Relaxed structures: GeSi3C3Sn

Biaxial strain was applied to GeSi3C3Sn in the (001) plane. Positive strain is tensile. Indices refer to the conventional cell of the ordered crystal (C2). The atoms and the rest of the lattice relaxed, so that the only stress is the imposed one.

GeSi3C3Sn (C2), +1.5% biaxial strain in the (001) plane, relaxed in PBEsol (GPAW):
{"group": "C2", "cell": {"a": 10.787, "b": 4.861, "c": 9.512, "beta": 115.27}, "sites": [["C", "2a", 0, 0.063, 0], ["C", "2b", 0, 0.9913, 0.5], ["C", "4c", 0.0051, 0.4771, 0.2801], ["C", "4c", 0.2367, 0.5191, 0.5936], ["Ge", "4c", 0.2384, 0.9659, 0.8737], ["Si", "4c", 0.093, 0.2706, 0.9069], ["Si", "4c", 0.1099, 0.71, 0.6546], ["Si", "4c", 0.1315, 0.2419, 0.4468], ["Sn", "4c", 0.1206, 0.7883, 0.2031]]}

GeSi3C3Sn (C2), +3% biaxial strain in the (001) plane, relaxed in PBEsol (GPAW):
{"group": "C2", "cell": {"a": 10.947, "b": 4.932, "c": 9.441, "beta": 115.49}, "sites": [["C", "2a", 0, 0.0623, 0], ["C", "2b", 0, 0.9893, 0.5], ["C", "4c", 0.0041, 0.4767, 0.2796], ["C", "4c", 0.2369, 0.5202, 0.5935], ["Ge", "4c", 0.2387, 0.9697, 0.8733], ["Si", "4c", 0.0936, 0.2684, 0.9081], ["Si", "4c", 0.1104, 0.7093, 0.655], ["Si", "4c", 0.1318, 0.2431, 0.4467], ["Sn", "4c", 0.1199, 0.7867, 0.2036]]}

GeSi3C3Sn (C2), +4.5% biaxial strain in the (001) plane, relaxed in PBEsol (GPAW):
{"group": "C2", "cell": {"a": 11.107, "b": 5.004, "c": 9.371, "beta": 115.69}, "sites": [["C", "2a", 0, 0.0617, 0], ["C", "2b", 0, 0.9868, 0.5], ["C", "4c", 0.0033, 0.4763, 0.2791], ["C", "4c", 0.2372, 0.5214, 0.5933], ["Ge", "4c", 0.2389, 0.9729, 0.873], ["Si", "4c", 0.0941, 0.2663, 0.9092], ["Si", "4c", 0.1108, 0.7087, 0.6553], ["Si", "4c", 0.1323, 0.2447, 0.4467], ["Sn", "4c", 0.1194, 0.7854, 0.204]]}

GeSi3C3Sn (C2), +4.5% biaxial strain in the (001) plane, other dimensions held, relaxed in PBEsol (GPAW):
{"group": "C2", "cell": {"a": 11.106, "b": 5.004, "c": 9.662, "beta": 116.0}, "sites": [["C", "2a", 0, 0.0637, 0], ["C", "2b", 0, 0.9855, 0.5], ["C", "4c", 0.0039, 0.4756, 0.2783], ["C", "4c", 0.2365, 0.5205, 0.5941], ["Ge", "4c", 0.2384, 0.9714, 0.873], ["Si", "4c", 0.0938, 0.2671, 0.9094], ["Si", "4c", 0.1103, 0.709, 0.6557], ["Si", "4c", 0.1324, 0.2453, 0.4459], ["Sn", "4c", 0.1206, 0.7865, 0.2037]]}
